Relaxed structures: Ir6Zn3Al2Ga

In Ir6Zn3Al2Ga, every Ir atom was replaced by Co, Rh or Pt. Each began in the structure of Ir6Zn3Al2Ga, and the atoms and the lattice relaxed within its symmetry.

Co6Zn3Al2Ga (Cmmm), relaxed in PBEsol:
{"group": "Cmmm", "cell": {"a": 3.993, "b": 11.982, "c": 5.659}, "sites": [["Al", "4j", 0, 0.168, 0.5], ["Co", "4k", 0, 0, 0.2541], ["Co", "8n", 0, 0.3337, 0.2531], ["Ga", "2c", 0, 0.5, 0.5], ["Zn", "2b", 0, 0.5, 0], ["Zn", "4i", 0, 0.1668, 0]]}

Co6Zn3Al2Ga (Cmmm), relaxed in HSE06:
{"group": "Cmmm", "cell": {"a": 3.995, "b": 11.982, "c": 5.694}, "sites": [["Al", "4j", 0, 0.1676, 0.5], ["Co", "4k", 0, 0, 0.259], ["Co", "8n", 0, 0.333, 0.2592], ["Ga", "2c", 0, 0.5, 0.5], ["Zn", "2b", 0, 0.5, 0], ["Zn", "4i", 0, 0.1668, 0]]}

Rh6Zn3Al2Ga (Cmmm), relaxed in PBEsol:
{"group": "Cmmm", "cell": {"a": 4.199, "b": 12.593, "c": 5.962}, "sites": [["Al", "4j", 0, 0.1677, 0.5], ["Ga", "2c", 0, 0.5, 0.5], ["Rh", "4k", 0, 0, 0.2549], ["Rh", "8n", 0, 0.3333, 0.2545], ["Zn", "2b", 0, 0.5, 0], ["Zn", "4i", 0, 0.1668, 0]]}

Rh6Zn3Al2Ga (Cmmm), relaxed in HSE06:
{"group": "Cmmm", "cell": {"a": 4.206, "b": 12.616, "c": 5.995}, "sites": [["Al", "4j", 0, 0.1676, 0.5], ["Ga", "2c", 0, 0.5, 0.5], ["Rh", "4k", 0, 0, 0.2575], ["Rh", "8n", 0, 0.333, 0.2576], ["Zn", "2b", 0, 0.5, 0], ["Zn", "4i", 0, 0.1668, 0]]}

Pt6Zn3Al2Ga (Cmmm), relaxed in PBEsol:
{"group": "Cmmm", "cell": {"a": 3.994, "b": 11.959, "c": 7.114}, "sites": [["Al", "4j", 0, 0.1659, 0.5], ["Ga", "2c", 0, 0.5, 0.5], ["Pt", "4k", 0, 0, 0.2547], ["Pt", "8n", 0, 0.3329, 0.2615], ["Zn", "2b", 0, 0.5, 0], ["Zn", "4i", 0, 0.1682, 0]]}

Pt6Zn3Al2Ga (Cmmm), relaxed in HSE06:
{"group": "Cmmm", "cell": {"a": 4.015, "b": 12.03, "c": 7.139}, "sites": [["Al", "4j", 0, 0.1661, 0.5], ["Ga", "2c", 0, 0.5, 0.5], ["Pt", "4k", 0, 0, 0.2579], ["Pt", "8n", 0, 0.3327, 0.2645], ["Zn", "2b", 0, 0.5, 0], ["Zn", "4i", 0, 0.168, 0]]}

Co6Zn3Al2Ga (Cmmm), held on the lattice of Ir6Zn3Al2Ga, relaxed in r2SCAN:
{"group": "Cmmm", "cell": {"a": 4.238, "b": 12.717, "c": 6.012}, "sites": [["Al", "4j", 0, 0.1687, 0.5], ["Co", "4k", 0, 0, 0.261], ["Co", "8n", 0, 0.3339, 0.2591], ["Ga", "2c", 0, 0.5, 0.5], ["Zn", "2b", 0, 0.5, 0], ["Zn", "4i", 0, 0.1668, 0]]}

Co6Zn3Al2Ga (Cmmm), held on the lattice of Ir6Zn3Al2Ga, relaxed in PBEsol:
{"group": "Cmmm", "cell": {"a": 4.229, "b": 12.688, "c": 5.993}, "sites": [["Al", "4j", 0, 0.1688, 0.5], ["Co", "4k", 0, 0, 0.2597], ["Co", "8n", 0, 0.3342, 0.2571], ["Ga", "2c", 0, 0.5, 0.5], ["Zn", "2b", 0, 0.5, 0], ["Zn", "4i", 0, 0.1668, 0]]}

Co6Zn3Al2Ga (Cmmm), held on the lattice of Ir6Zn3Al2Ga, relaxed in HSE06:
{"group": "Cmmm", "cell": {"a": 4.234, "b": 12.705, "c": 6.017}, "sites": [["Al", "4j", 0, 0.1682, 0.5], ["Co", "4k", 0, 0, 0.2685], ["Co", "8n", 0, 0.333, 0.2676], ["Ga", "2c", 0, 0.5, 0.5], ["Zn", "2b", 0, 0.5, 0], ["Zn", "4i", 0, 0.1668, 0]]}
